Relaxed structures: Bi2Se3

A second layer was laid on a sheet of Bi2Se3, in different stackings. The atoms and the in-plane lattice relaxed, and the threefold axis kept the layers from sliding.

A sheet of Bi2Se3, relaxed in PBE+D3(BJ) (GPAW):
5
Lattice="4.1182 0 0 -2.0591 3.5665 0 0 0 19.9909" pbc="T T F"
Se 2.059 1.189 6.474
Bi 0 2.378 8.057
Se 0 0 9.995
Bi 2.059 1.189 11.933
Se 0 2.378 13.517

A sheet of Bi2Se3, two layers, parallel, Se over Bi, relaxed in PBE+D3(BJ) (GPAW):
10
Lattice="4.1208 0 0 -2.0604 3.5687 0 0 0 30.0835" pbc="T T F"
Se 0 0 6.602
Bi 2.06 1.19 8.184
Se 0 2.379 10.12
Bi 0 0 12.05
Se 2.06 1.19 13.633
Se 0 0 16.451
Bi 2.06 1.19 18.034
Se 0 2.379 19.963
Bi 0 0 21.9
Se 2.06 1.19 23.481

A sheet of Bi2Se3, two layers, parallel, Se over Se, relaxed in PBE+D3(BJ) (GPAW):
10
Lattice="4.1147 0 0 -2.0574 3.5634 0 0 0 30.7836" pbc="T T F"
Se 0 0 6.601
Bi 2.057 1.188 8.186
Se 0 2.376 10.125
Bi 0 0 12.06
Se 2.057 1.188 13.648
Se 2.057 1.188 17.135
Bi 0 2.376 18.723
Se 0 0 20.659
Bi 2.057 1.188 22.597
Se 0 2.376 24.182

A sheet of Bi2Se3, two layers, parallel, Se over a deeper Se, relaxed in PBE+D3(BJ) (GPAW):
10
Lattice="4.1276 0 0 -2.0638 3.5746 0 0 0 30.0835" pbc="T T F"
Se 0 0 6.765
Bi 2.064 1.192 8.342
Se 0 2.383 10.277
Bi 0 0 12.204
Se 2.064 1.192 13.788
Se 0 2.383 16.296
Bi 0 0 17.88
Se 2.064 1.192 19.806
Bi 0 2.383 21.742
Se 0 0 23.318

A sheet of Bi2Se3, two layers, turned 180°, Se over Bi, relaxed in PBE+D3(BJ) (GPAW):
10
Lattice="4.123 0 0 -2.0615 3.5706 0 0 0 30.0835" pbc="T T F"
Se 0 0 6.7
Bi 2.062 1.19 8.28
Se 0 2.38 10.216
Bi 0 0 12.144
Se 2.062 1.19 13.727
Se 0 0 16.355
Bi 0 2.38 17.937
Se 2.062 1.19 19.869
Bi 0 0 21.805
Se 0 2.38 23.386
